Relaxed structures: Zr3Ti2VPd2

In Zr3Ti2VPd2, every Pd atom was replaced by Ni or Cu. Each began in the structure of Zr3Ti2VPd2, and the atoms and the lattice relaxed within its symmetry.

Zr3Ti2VPd2 (C2), relaxed in r2SCAN (VASP):
{"group": "C2", "cell": {"a": 7.447, "b": 7.414, "c": 5.173, "beta": 90.75}, "sites": [["Pd", "4c", 0.2499, 0.7497, 0.2484], ["Ti", "4c", 0.1211, 0.6298, 0.7412], ["V", "2b", 0, 0.9925, 0.5], ["Zr", "2a", 0, 0.9948, 0], ["Zr", "4c", 0.1299, 0.3769, 0.2594]]}

Zr3Ti2VPd2 (C2), relaxed in PBEsol (VASP):
{"group": "C2", "cell": {"a": 7.358, "b": 7.332, "c": 5.129, "beta": 90.6}, "sites": [["Pd", "4c", 0.2493, 0.7499, 0.2489], ["Ti", "4c", 0.1219, 0.6295, 0.7413], ["V", "2b", 0, 0.9926, 0.5], ["Zr", "2a", 0, 0.9955, 0], ["Zr", "4c", 0.1291, 0.3766, 0.2583]]}

Zr3Ti2VPd2 (C2), relaxed in SG4 (VASP):
{"group": "C2", "cell": {"a": 7.366, "b": 7.34, "c": 5.136, "beta": 90.59}, "sites": [["Pd", "4c", 0.2493, 0.7499, 0.249], ["Ti", "4c", 0.1219, 0.6294, 0.7414], ["V", "2b", 0, 0.9928, 0.5], ["Zr", "2a", 0, 0.9954, 0], ["Zr", "4c", 0.1291, 0.3767, 0.2583]]}

Zr3Ti2VNi2 (C2), relaxed in PBEsol (VASP):
{"group": "C2", "cell": {"a": 7.219, "b": 7.185, "c": 5.01, "beta": 91.19}, "sites": [["Ni", "4c", 0.2491, 0.7494, 0.2493], ["Ti", "4c", 0.1217, 0.6299, 0.7434], ["V", "2b", 0, 0.9937, 0.5], ["Zr", "2a", 0, 0.9941, 0], ["Zr", "4c", 0.1303, 0.3768, 0.2616]]}

Zr3Ti2VNi2 (C2), relaxed in SG4 (VASP):
{"group": "C2", "cell": {"a": 7.232, "b": 7.197, "c": 5.019, "beta": 91.18}, "sites": [["Ni", "4c", 0.2492, 0.7494, 0.2494], ["Ti", "4c", 0.1215, 0.6298, 0.7437], ["V", "2b", 0, 0.9939, 0.5], ["Zr", "2a", 0, 0.9943, 0], ["Zr", "4c", 0.1303, 0.3768, 0.2617]]}

Zr3Ti2VCu2 (C2), spin-polarized, relaxed in PBEsol (VASP):
{"group": "C2", "cell": {"a": 7.273, "b": 7.234, "c": 5.08, "beta": 90.88}, "sites": [["Cu", "4c", 0.2484, 0.7495, 0.2488], ["Ti", "4c", 0.1213, 0.6298, 0.7392], ["V", "2b", 0, 0.9927, 0.5], ["Zr", "2a", 0, 0.995, 0], ["Zr", "4c", 0.1303, 0.3768, 0.2613]]}

Zr3Ti2VCu2 (C2), held on the lattice of Zr3Ti2VPd2, spin-polarized, relaxed in r2SCAN (VASP):
{"group": "C2", "cell": {"a": 7.445, "b": 7.412, "c": 5.174, "beta": 90.75}, "sites": [["Cu", "4c", 0.249, 0.7497, 0.243], ["Ti", "4c", 0.1173, 0.6293, 0.7425], ["V", "2b", 0, 0.9922, 0.5], ["Zr", "2a", 0, 0.9947, 0], ["Zr", "4c", 0.1326, 0.3775, 0.264]]}

Zr3Ti2VCu2 (C2), held on the lattice of Zr3Ti2VPd2, spin-polarized, relaxed in PBEsol (VASP):
{"group": "C2", "cell": {"a": 7.358, "b": 7.332, "c": 5.128, "beta": 90.6}, "sites": [["Cu", "4c", 0.2482, 0.7495, 0.2485], ["Ti", "4c", 0.1206, 0.6299, 0.7389], ["V", "2b", 0, 0.9923, 0.5], ["Zr", "2a", 0, 0.9953, 0], ["Zr", "4c", 0.1308, 0.3768, 0.2617]]}
